Relaxed structures: WTi2O6

Films of WTi2O6 with (10-10) faces were cut to different thicknesses. Each has the bulk's composition, and bare surfaces. Indices refer to the conventional cell of the ordered crystal (P-31m). The in-plane lattice was held at the bulk's, and all atoms relaxed.

The (10-10) surface of WTi2O6 (P-31m), 4.3 Å film, spin-polarized, relaxed in r2SCAN:
9
Lattice="4.9747 0 0 0 4.3945 0 0 0 15.8605" pbc="T T F"
Ti 0 0 6.632
O 1.476 1.234 6.563
O 3.499 3.161 6.563
O 4.017 0.975 7.93
W 2.487 2.197 7.93
O 0.958 3.419 7.93
Ti 0 0 9.228
O 1.476 1.234 9.298
O 3.499 3.161 9.298

The (10-10) surface of WTi2O6 (P-31m), 4.3 Å film, spin-polarized, relaxed in PBEsol (doubtful):
9
Lattice="4.9544 0 0 0 4.3871 0 0 0 15.8605" pbc="T T F"
O 1.493 1.214 6.571
O 3.462 3.173 6.571
Ti 0 0 6.658
O 4.017 1.014 7.93
W 2.477 2.194 7.93
O 0.937 3.373 7.93
Ti 0 0 9.202
O 1.493 1.214 9.289
O 3.462 3.173 9.289

The (10-10) surface of WTi2O6 (P-31m), 8.6 Å film, spin-polarized, relaxed in r2SCAN:
18
Lattice="4.9747 0 0 0 4.3945 0 0 0 20.1513" pbc="T T F"
O 1.523 1.199 6.538
O 3.452 3.196 6.538
Ti 0 0 6.7
W 2.487 2.197 7.789
O 4.071 1.068 7.978
O 0.904 3.326 7.978
O 1.675 1.08 9.306
O 3.3 3.315 9.306
Ti 0 0 9.421
Ti 2.487 0 10.73
O 4.162 1.08 10.845
O 0.812 3.315 10.845
O 1.583 1.068 12.174
O 3.391 3.326 12.174
W 0 2.197 12.362
Ti 2.487 0 13.452
O 4.01 1.199 13.614
O 0.965 3.196 13.614

The (10-10) surface of WTi2O6 (P-31m), 8.6 Å film, spin-polarized, relaxed in PBEsol:
18
Lattice="4.9544 0 0 0 4.3871 0 0 0 20.1513" pbc="T T F"
O 1.485 1.198 6.518
O 3.469 3.189 6.518
Ti 0 0 6.747
W 2.477 2.194 7.777
O 4.06 1.058 7.988
O 0.895 3.329 7.988
O 1.68 1.087 9.283
O 3.275 3.3 9.283
Ti 0 0 9.455
Ti 2.477 0 10.696
O 4.157 1.087 10.868
O 0.798 3.3 10.868
O 1.583 1.058 12.163
O 3.372 3.329 12.163
W 0 2.194 12.374
Ti 2.477 0 13.404
O 3.962 1.198 13.633
O 0.992 3.189 13.633

The (10-10) surface of WTi2O6 (P-31m), 12.9 Å film, spin-polarized, relaxed in r2SCAN:
27
Lattice="4.9747 0 0 0 4.3945 0 0 0 24.442" pbc="T T F"
O 1.521 1.195 6.54
O 3.454 3.199 6.54
Ti 0 0 6.681
W 2.487 2.197 7.795
O 4.072 1.067 7.961
O 0.903 3.327 7.961
O 1.685 1.077 9.318
O 3.289 3.317 9.318
Ti 0 0 9.376
Ti 2.487 0 10.759
O 4.16 1.082 10.823
O 0.815 3.312 10.823
O 1.621 1.061 12.221
W 0 2.197 12.221
O 3.354 3.334 12.221
O 4.16 1.082 13.619
O 0.815 3.312 13.619
Ti 2.487 0 13.683
Ti 0 0 15.066
O 1.685 1.077 15.124
O 3.289 3.317 15.124
O 4.072 1.067 16.481
O 0.903 3.327 16.481
W 2.487 2.197 16.647
Ti 0 0 17.761
O 1.521 1.195 17.902
O 3.454 3.199 17.902

The (10-10) surface of WTi2O6 (P-31m), 17.2 Å film, spin-polarized, relaxed in r2SCAN:
36
Lattice="4.9747 0 0 0 4.3945 0 0 0 28.7328" pbc="T T F"
O 1.519 1.195 6.527
O 3.456 3.2 6.527
Ti 0 0 6.676
W 2.487 2.197 7.779
O 4.072 1.067 7.955
O 0.903 3.327 7.955
O 1.683 1.081 9.309
O 3.291 3.313 9.309
Ti 0 0 9.371
Ti 2.487 0 10.729
O 4.154 1.079 10.827
O 0.821 3.315 10.827
O 1.622 1.068 12.223
W 0 2.197 12.22
O 3.353 3.326 12.223
Ti 2.487 0 13.629
O 4.17 1.074 13.629
O 0.805 3.321 13.629
Ti 0 0 15.104
O 1.683 1.074 15.104
O 3.292 3.321 15.104
O 4.109 1.068 16.51
W 2.487 2.197 16.513
O 0.865 3.326 16.51
O 1.667 1.079 17.906
O 3.308 3.315 17.906
Ti 0 0 18.004
Ti 2.487 0 19.361
O 4.171 1.081 19.424
O 0.804 3.313 19.424
O 1.585 1.067 20.778
O 3.39 3.327 20.778
W 0 2.197 20.954
Ti 2.487 0 22.057
O 4.006 1.195 22.206
O 0.968 3.2 22.206

The (10-10) surface of WTi2O6 (P-31m), 17.2 Å film, spin-polarized, relaxed in PBEsol (doubtful):
36
Lattice="4.9544 0 0 0 4.3871 0 0 0 28.7328" pbc="T T F"
O 1.49 1.181 6.519
O 3.465 3.206 6.519
Ti 0 0 6.792
W 2.477 2.194 7.748
O 4.045 1.1 8.053
O 0.909 3.287 8.053
O 1.686 1.076 9.319
O 3.268 3.312 9.319
Ti 0 0 9.369
Ti 2.477 0 10.709
O 4.119 1.079 10.881
O 0.836 3.308 10.881
O 1.61 1.071 12.241
W 0 2.194 12.216
O 3.345 3.316 12.241
Ti 2.477 0 13.628
O 4.155 1.073 13.631
O 0.799 3.315 13.631
Ti 0 0 15.105
O 1.678 1.073 15.101
O 3.276 3.315 15.101
O 4.087 1.071 16.492
W 2.477 2.194 16.517
O 0.868 3.316 16.492
O 1.641 1.079 17.852
O 3.313 3.308 17.852
Ti 0 0 18.024
Ti 2.477 0 19.363
O 4.163 1.076 19.413
O 0.791 3.312 19.413
O 1.568 1.1 20.68
O 3.387 3.287 20.68
W 0 2.194 20.985
Ti 2.477 0 21.941
O 3.967 1.181 22.214
O 0.987 3.206 22.214
